Computed properties of CaMnCl5 (C2/c)

This crystal was modelled from CaTiF5 (C2/c) by replacing F by Cl, then replacing Ti by Mn.

r2SCAN: meta-GGA DFT, gave the structure
PBEsol: plane-wave DFT, relaxed for itself
MACE-MPA-0: machine-learned potential, relaxed for itself

Computing times, on virtual CPUs of a shared AMD EPYC server
Method | k-points | One run
r2SCAN | 6×6×4 | 4.7 min on 2 CPUs
PBEsol | 6×6×4 | 2.1 min on 2 CPUs
r2SCAN (second run) | 6×6×4 | 2.1 min on 2 CPUs
HISS | 3×3×2 | 2.5 min on 2 CPUs
HSE06 | 6×6×4 | 5.1 min on 16 CPUs
MACE-MPA-0 | n/a | under 1 s on 1 CPU
PBEsol+DMFT (w2dynamics) | 6×6×4 | not given
One run is the wall time to compute the 14-atom cell from scratch, at fixed geometry with those k-points, plus any analysis of its bands, orbitals and charges, which differs between methods. DMFT's k-points and times are for primitive cells, which can have fewer atoms, and one run covers its bands and all the iterations of its loop.

A machine-learned potential finds that this structure, once disturbed, distorts and gains at least 12 meV per atom. r2SCAN often misses the gap of magnetic compounds like this one. The formation energy's elemental references include antiferromagnetic fcc Mn. The density of states is a broadened average over interpolated bands, and can be 20% or more from the value at the Fermi level itself. Bulk CaMnCl5 was computed with parallel spins. At its relaxed geometry under PBEsol, the lower of two antiparallel starts ends within 15 meV per magnetic atom, so the true order is left open.

The crystal is monoclinic (C2/c). Its primitive cell in fractional coordinates:
a, b, c = 6.548, 6.548, 9.776 Å; α, β, γ = 109.48°, 109.48°, 71.58°
Cl 0.9199 0.0801 0.25
Cl 0.0801 0.9199 0.75
Cl 0.6644 0.268 0.9515
Cl 0.3356 0.732 0.0485
Cl 0.732 0.3356 0.5485
Cl 0.268 0.6644 0.4515
Cl 0.2758 0.1879 0.5944
Cl 0.7242 0.8121 0.4056
Cl 0.8121 0.7242 0.9056
Cl 0.1879 0.2758 0.0944
Ca 0.5623 0.4377 0.25
Ca 0.4377 0.5623 0.75
Mn 0 0 0
Mn 0 0 0.5

Method | Formation energy (eV/atom) | Spin moment per atom (μB) | Volume per atom (Å³) | Density of states within 0.4 eV of E_F (states/eV per atom)
r2SCAN | −1.856 | 0.57 | 25.89 | 0.18
PBEsol | −1.554 | 0.57 | 25.09 | 0.22
MACE-MPA-0 | −1.646 | n/a | 27.11 | n/a

It has no band gap in r2SCAN, and the states at the Fermi level are mainly Cl p and Mn d. Dynamical mean-field theory (PBEsol+DMFT in w2dynamics; U = 6.8 eV and J = 0.76 eV on Mn d; a static U of 4 eV on Cl p) describes the paramagnet at 600 K. Such results depend on U and J, and a gap is typically 0.6 eV off. The paramagnet is an insulator, whose states are 44% Mn d just below the gap and 49% just above. It has a gap of about 0.3 eV and unscreened d moments of up to 4.1 μB.

At 0 K, MACE-MPA-0 finds it unstable, with imaginary vibration at the zone centre (down to 49i cm⁻¹).